Relaxed structures from a DFT study of Ge on As's site in As2Se3 (C2/m)

They can include metastable forms and reference structures, such as a clean host or a free molecule. Learned potentials proposed many of the starting structures, and made any amorphous part.

A periodic cell (19 As, 1 Ge and 30 Se atoms, net moment 1 μB), relaxed in HSE06:
50
Lattice="-0.8078 0 9.4708 6.8407 -9.333 0.0162 6.8407 9.333 0.0162" pbc="T T T"
Se 4.986 -5.603 0.293
Se 5.015 -1.849 0.265
Se 11.811 0 0.312
Se 5.015 1.851 0.263
Se 4.987 5.605 0.293
As 9.542 -3.734 1.339
As 2.728 -1.846 1.3
As 9.529 0.001 1.332
As 2.726 1.846 1.3
As 9.54 3.733 1.341
Se 7.112 -7.472 2.727
Se 7.096 -3.748 2.74
Se 7.076 -0.001 2.747
Se 7.097 3.747 2.74
Se 7.111 7.47 2.73
Se 3.461 -3.741 3.203
Se 10.281 -1.868 3.213
Se 3.469 -0.002 3.205
Se 10.28 1.866 3.212
Se 3.462 3.738 3.205
As 8.082 -5.62 4.081
As 8.059 -1.873 4.076
As 1.238 -0.001 4.053
As 8.057 1.87 4.075
As 8.083 5.618 4.083
As 4.809 -5.607 5.418
As 4.815 -1.886 5.404
As 11.645 0 5.438
As 4.815 1.884 5.404
As 4.806 5.606 5.415
Se 9.43 -3.736 6.307
Se 2.608 -1.832 6.304
Se 9.424 0 6.303
Se 2.609 1.831 6.306
Se 9.431 3.735 6.308
Se 5.765 -7.472 6.771
Se 5.788 -3.741 6.753
Se 5.712 -0.001 6.772
Se 5.788 3.739 6.751
Se 5.766 7.471 6.768
Ge 3.318 -0.001 8.14
As 3.349 -3.74 8.186
As 10.156 -1.866 8.184
As 10.155 1.863 8.185
As 3.352 3.736 8.185
Se 7.903 -5.612 9.209
Se 7.874 -1.874 9.21
Se 1.03 -0.001 9.212
Se 7.872 1.869 9.21
Se 7.901 5.607 9.209

A periodic cell (19 As, 1 Ge and 30 Se atoms, charge -1), relaxed in HSE06:
50
Lattice="-0.8078 0 9.4708 6.8407 -9.333 0.0162 6.8407 9.333 0.0162" pbc="T T T"
Se 4.982 -5.609 0.292
Se 5.014 -1.929 0.328
Se 11.816 0 0.32
Se 5.016 1.931 0.325
Se 4.984 5.611 0.291
As 9.54 -3.757 1.346
As 2.725 -1.824 1.28
As 9.53 0.001 1.315
As 2.722 1.825 1.278
As 9.536 3.758 1.348
Se 7.081 -0.001 2.738
Se 7.112 -7.461 2.779
Se 7.109 -3.747 2.752
Se 7.107 3.745 2.751
Se 7.108 7.461 2.783
Se 3.468 -3.763 3.207
Se 10.284 -1.854 3.198
Se 3.478 -0.002 3.183
Se 10.282 1.854 3.197
Se 3.47 3.759 3.208
As 8.107 -5.609 4.119
As 8.066 -1.865 4.078
As 1.254 -0.001 4.076
As 8.064 1.863 4.076
As 8.105 5.609 4.12
As 4.792 -5.602 5.419
As 4.81 -1.885 5.392
As 11.64 -0.001 5.44
As 4.809 1.882 5.393
As 4.788 5.6 5.415
Se 2.585 -1.898 6.236
Se 2.585 1.897 6.239
Se 9.415 -3.713 6.302
Se 9.412 0 6.285
Se 9.417 3.713 6.305
Se 5.812 -0.003 6.693
Se 5.774 -7.471 6.758
Se 5.779 -3.742 6.752
Se 5.777 3.741 6.75
Se 5.773 7.469 6.756
Ge 3.359 -0.001 8.1
As 3.344 -3.714 8.203
As 10.149 -1.876 8.188
As 10.148 1.873 8.187
As 3.345 3.707 8.201
Se 7.886 -5.618 9.206
Se 7.869 -1.88 9.201
Se 7.868 1.875 9.2
Se 7.885 5.613 9.205
Se 0.984 -0.001 9.258

A periodic cell (19 As, 1 Ge and 30 Se atoms, charge +1), relaxed in DD-RSH-CAM:
50
Lattice="-0.8078 0 9.4708 6.8407 -9.333 0.0162 6.8407 9.333 0.0162" pbc="T T T"
Se 5.076 -5.595 0.234
Se 5.104 5.625 0.211
Se 11.909 0.019 0.396
Se 5.238 -2.002 0.543
Se 5.25 2 0.521
As 9.389 -3.613 1.308
As 2.842 1.912 1.33
As 9.401 3.659 1.326
As 2.846 -1.933 1.378
As 9.591 0.026 1.415
Se 7.181 -3.69 2.583
Se 7.086 0.015 2.626
Se 7.158 3.716 2.599
Se 7.202 -7.449 2.759
Se 7.19 7.458 2.761
Se 3.537 -3.704 3.247
Se 3.509 0.009 3.199
Se 10.241 -1.812 3.26
Se 10.242 1.857 3.25
Se 3.546 3.742 3.303
As 7.952 -1.855 3.991
As 7.95 1.885 3.994
As 1.26 0.001 4.084
As 8.191 -5.827 4.335
As 8.204 5.828 4.311
As 4.548 2.066 5.094
As 4.563 -1.944 5.235
As 4.827 -5.629 5.387
As 11.693 0.025 5.417
As 4.807 5.696 5.369
Se 2.327 -1.934 6.079
Se 2.351 1.952 6.051
Se 9.488 0.02 6.328
Se 9.43 -3.68 6.396
Se 9.44 3.719 6.385
Se 5.72 3.76 6.526
Se 5.725 -3.71 6.595
Se 5.839 -7.456 6.76
Se 5.831 7.509 6.762
Se 5.217 -0.002 6.85
As 3.348 3.979 8.141
As 3.333 -3.945 8.152
As 10.267 -1.805 8.231
As 10.252 1.828 8.231
Ge 3.915 -0.007 8.826
Se 1.552 0.04 8.97
Se 7.917 -5.54 9.241
Se 7.909 -1.829 9.185
Se 7.907 1.851 9.183
Se 7.906 5.571 9.248

A periodic cell (19 As, 1 Ge and 30 Se atoms, net moment 1 μB), relaxed in DD-RSH-CAM:
50
Lattice="-0.8078 0 9.4708 6.8407 -9.333 0.0162 6.8407 9.333 0.0162" pbc="T T T"
Se 4.991 -5.604 0.29
Se 5.021 -1.848 0.263
Se 11.815 0 0.309
Se 5.02 1.85 0.261
Se 4.993 5.605 0.29
As 9.537 -3.734 1.341
As 2.724 -1.848 1.304
As 9.525 0.001 1.335
As 2.722 1.848 1.303
As 9.535 3.733 1.343
Se 7.116 -7.472 2.727
Se 7.099 -3.748 2.74
Se 7.08 -0.002 2.747
Se 7.1 3.747 2.74
Se 7.115 7.47 2.731
Se 3.467 -3.74 3.209
Se 10.286 -1.868 3.218
Se 3.474 -0.001 3.21
Se 10.285 1.866 3.217
Se 3.468 3.737 3.21
As 8.083 -5.62 4.092
As 8.059 -1.873 4.087
As 1.239 -0.001 4.064
As 8.057 1.87 4.085
As 8.083 5.619 4.094
As 4.808 -5.606 5.407
As 4.813 -1.885 5.396
As 11.645 0 5.428
As 4.813 1.883 5.396
As 4.805 5.605 5.404
Se 9.424 -3.736 6.301
Se 2.599 -1.834 6.298
Se 9.419 0 6.298
Se 2.6 1.833 6.301
Se 9.426 3.736 6.303
Se 5.762 -7.472 6.77
Se 5.785 -3.74 6.753
Se 5.715 -0.001 6.771
Se 5.784 3.739 6.751
Se 5.762 7.47 6.767
Ge 3.325 -0.001 8.134
As 3.354 -3.739 8.182
As 10.161 -1.866 8.181
As 10.16 1.863 8.182
As 3.356 3.735 8.181
Se 7.897 -5.611 9.211
Se 7.868 -1.873 9.213
Se 1.027 -0.001 9.212
Se 7.867 1.868 9.213
Se 7.895 5.607 9.211

A periodic cell (19 As, 1 Ge and 30 Se atoms, charge -1), relaxed in DD-RSH-CAM:
50
Lattice="-0.8078 0 9.4708 6.8407 -9.333 0.0162 6.8407 9.333 0.0162" pbc="T T T"
Se 4.988 -5.609 0.289
Se 5.021 -1.922 0.323
Se 11.822 0 0.317
Se 5.022 1.923 0.319
Se 4.99 5.611 0.288
As 9.534 -3.756 1.347
As 2.721 -1.828 1.284
As 9.525 0.001 1.317
As 2.719 1.828 1.282
As 9.53 3.756 1.349
Se 7.089 -0.001 2.737
Se 7.119 -7.46 2.776
Se 7.115 -3.748 2.753
Se 7.114 3.746 2.752
Se 7.116 7.46 2.781
Se 3.479 -3.759 3.21
Se 10.292 -1.854 3.203
Se 3.485 -0.002 3.188
Se 10.289 1.854 3.201
Se 3.482 3.756 3.211
As 8.114 -5.612 4.131
As 8.07 -1.866 4.092
As 1.257 -0.001 4.087
As 8.067 1.863 4.09
As 8.113 5.612 4.133
As 4.789 -5.6 5.405
As 4.805 -1.882 5.383
As 11.636 0 5.425
As 4.805 1.88 5.383
As 4.785 5.598 5.401
Se 2.574 -1.892 6.235
Se 2.576 1.892 6.238
Se 9.408 -3.716 6.298
Se 9.403 0 6.28
Se 9.409 3.716 6.301
Se 5.807 -0.002 6.698
Se 5.766 -7.471 6.757
Se 5.771 -3.742 6.752
Se 5.769 3.74 6.75
Se 5.764 7.47 6.754
Ge 3.362 -0.002 8.101
As 3.347 -3.716 8.199
As 10.154 -1.874 8.186
As 10.153 1.872 8.186
As 3.348 3.71 8.197
Se 7.879 -5.618 9.208
Se 7.863 -1.88 9.205
Se 7.862 1.875 9.203
Se 7.878 5.612 9.208
Se 0.98 -0.001 9.257

A periodic cell (20 As and 30 Se atoms), relaxed in HSE06:
50
Lattice="-0.8078 0 9.4708 6.8407 -9.333 0.0162 6.8407 9.333 0.0162" pbc="T T T"
Se 5.032 1.748 0.223
Se 5.048 5.567 0.218
Se 4.945 -5.547 0.312
Se 4.93 -1.888 0.298
Se 11.834 0.036 0.406
As 9.382 -3.671 1.251
As 2.563 -1.834 1.262
As 2.691 1.704 1.275
As 9.533 0.055 1.394
As 9.385 3.757 1.427
Se 7.04 -0.028 2.64
Se 7.2 -3.752 2.652
Se 7.077 3.682 2.715
Se 7.166 -7.426 2.888
Se 7.112 7.445 2.888
Se 3.469 -3.771 3.146
Se 3.453 -0.025 3.098
Se 10.237 -1.823 3.243
Se 10.189 1.85 3.211
Se 3.561 3.77 3.371
As 7.977 -1.877 3.994
As 7.917 1.834 4.024
As 1.279 -0.012 4.135
As 8.243 5.743 4.303
As 8.197 -5.778 4.378
As 4.619 2.221 5.011
As 4.793 -5.635 5.431
As 4.814 -1.944 5.406
As 4.777 5.759 5.37
As 11.674 0.037 5.457
Se 2.51 -1.934 6.057
Se 2.486 1.909 6.071
Se 9.395 3.666 6.32
Se 9.415 -3.642 6.369
Se 9.468 0.009 6.357
Se 5.733 3.824 6.514
Se 5.809 -7.449 6.775
Se 5.716 -3.793 6.765
Se 5.635 -0.156 6.814
Se 5.807 7.535 6.789
As 3.286 3.912 8.131
As 3.23 -3.874 8.208
As 10.218 -1.818 8.248
As 3.569 -0.065 8.211
As 10.132 1.843 8.25
Se 7.856 -5.528 9.153
Se 7.872 -1.885 9.204
Se 7.844 1.81 9.181
Se 7.767 5.552 9.206
Se 0.868 0.025 9.312

A periodic cell (20 As and 30 Se atoms), relaxed in DD-RSH-CAM:
50
Lattice="-0.8078 0 9.4708 6.8407 -9.333 0.0162 6.8407 9.333 0.0162" pbc="T T T"
Se 4.978 -1.837 0.242
Se 4.985 1.853 0.244
Se 4.978 -5.569 0.288
Se 11.836 -0.007 0.29
Se 4.983 5.566 0.259
As 9.503 -3.738 1.345
As 2.625 -1.87 1.322
As 9.527 0.008 1.302
As 2.651 1.86 1.338
As 9.529 3.744 1.335
Se 7.132 -3.721 2.736
Se 7.095 0.001 2.703
Se 7.091 3.717 2.739
Se 7.143 -7.463 2.792
Se 7.131 7.463 2.763
Se 3.448 -3.757 3.185
Se 10.295 -1.852 3.213
Se 3.473 -0.01 3.194
Se 10.288 1.868 3.192
Se 3.486 3.748 3.212
As 8.12 -5.595 4.146
As 8.066 -1.849 4.079
As 1.284 0.01 4.143
As 8.057 1.861 4.07
As 8.071 5.591 4.107
As 4.77 -5.598 5.389
As 4.756 -1.863 5.4
As 11.643 -0.003 5.407
As 4.723 1.876 5.371
As 4.749 5.605 5.379
Se 2.521 -1.886 6.235
Se 2.493 1.872 6.204
Se 9.367 -3.707 6.284
Se 9.421 0.011 6.303
Se 9.388 3.713 6.29
Se 5.766 -7.462 6.732
Se 5.699 3.73 6.74
Se 5.748 7.457 6.743
Se 5.725 -3.734 6.752
Se 5.683 0.005 6.762
As 3.3 -3.735 8.174
As 10.159 -1.869 8.182
As 3.3 -0.004 8.182
As 10.154 1.851 8.154
As 3.292 3.745 8.182
Se 7.857 -1.873 9.201
Se 0.962 0.009 9.25
Se 7.866 1.847 9.171
Se 7.828 5.603 9.214
Se 7.82 -5.597 9.253

A periodic cell (19 As, 1 Ge and 30 Se atoms, charge +1), relaxed in HSE06:
50
Lattice="-0.8078 0 9.4708 6.8407 -9.333 0.0162 6.8407 9.333 0.0162" pbc="T T T"
Se 5.078 -5.609 0.245
Se 5.127 5.626 0.191
Se 11.896 0.023 0.45
Se 5.205 1.932 0.504
Se 5.18 -2.016 0.586
As 9.348 -3.608 1.267
As 2.827 1.83 1.265
As 9.335 3.646 1.332
As 2.834 -1.973 1.431
As 9.603 0.032 1.46
Se 7.202 -3.692 2.56
Se 7.142 3.675 2.59
Se 7.061 -0.003 2.657
Se 7.158 -7.44 2.79
Se 7.139 7.454 2.817
Se 3.46 0.006 3.136
Se 3.505 -3.706 3.178
Se 10.235 -1.807 3.263
Se 10.219 1.857 3.268
Se 3.549 3.765 3.296
As 7.957 -1.86 3.985
As 7.932 1.861 4
As 1.229 0.014 4.065
As 8.201 -5.85 4.349
As 8.233 5.862 4.337
As 4.585 2.196 4.99
As 4.648 -1.93 5.344
As 4.878 -5.628 5.419
As 11.695 0.043 5.422
As 4.833 5.77 5.369
Se 2.423 1.959 6.012
Se 2.372 -1.936 6.077
Se 9.508 0.027 6.327
Se 9.464 -3.643 6.4
Se 9.483 3.709 6.382
Se 5.759 3.808 6.446
Se 5.766 -3.717 6.645
Se 5.882 -7.442 6.752
Se 5.864 7.536 6.762
Se 5.224 -0.063 6.896
As 3.332 4.02 8.125
As 3.296 -3.995 8.183
As 10.28 -1.801 8.265
As 10.253 1.829 8.275
Ge 3.858 -0.064 8.823
Se 1.507 0.079 8.925
Se 7.918 -5.492 9.177
Se 7.925 -1.817 9.174
Se 7.916 1.828 9.172
Se 7.881 5.511 9.224

A periodic cell (19 As, 1 Ge and 30 Se atoms, charge +1), relaxed in DD-RSH-CAM:
50
Lattice="-0.8078 0 9.4708 6.8407 -9.333 0.0162 6.8407 9.333 0.0162" pbc="T T T"
Se 5.108 5.619 0.188
Se 5.046 -5.601 0.257
Se 11.91 0.029 0.422
Se 5.222 1.947 0.5
Se 5.185 -2.039 0.592
As 9.366 -3.626 1.24
As 2.826 1.83 1.268
As 9.337 3.658 1.332
As 2.816 -1.977 1.448
As 9.603 0.026 1.447
Se 7.2 -3.709 2.57
Se 7.086 -0.009 2.641
Se 7.128 3.682 2.624
Se 7.173 -7.441 2.781
Se 7.153 7.454 2.819
Se 3.482 0.004 3.144
Se 3.501 -3.709 3.188
Se 10.247 -1.819 3.256
Se 10.224 1.867 3.272
Se 3.561 3.774 3.298
As 7.965 -1.872 3.987
As 7.934 1.855 4.016
As 1.252 0.018 4.087
As 8.195 -5.827 4.341
As 8.218 5.833 4.346
As 4.585 2.196 4.976
As 4.878 -5.612 5.422
As 4.647 -1.92 5.362
As 11.688 0.05 5.403
As 4.821 5.758 5.351
Se 2.426 1.95 6.014
Se 2.363 -1.92 6.089
Se 9.5 0.026 6.323
Se 9.452 -3.645 6.39
Se 9.474 3.718 6.367
Se 5.754 3.799 6.458
Se 5.749 -3.705 6.686
Se 5.868 -7.444 6.758
Se 5.848 7.54 6.753
Se 5.255 -0.055 6.888
As 3.347 3.987 8.104
As 3.292 -3.96 8.185
As 10.282 -1.796 8.238
As 10.246 1.831 8.262
Ge 3.879 -0.068 8.826
Se 1.52 0.081 8.932
Se 7.916 -5.51 9.167
Se 7.916 -1.813 9.173
Se 7.901 1.824 9.175
Se 7.859 5.526 9.24
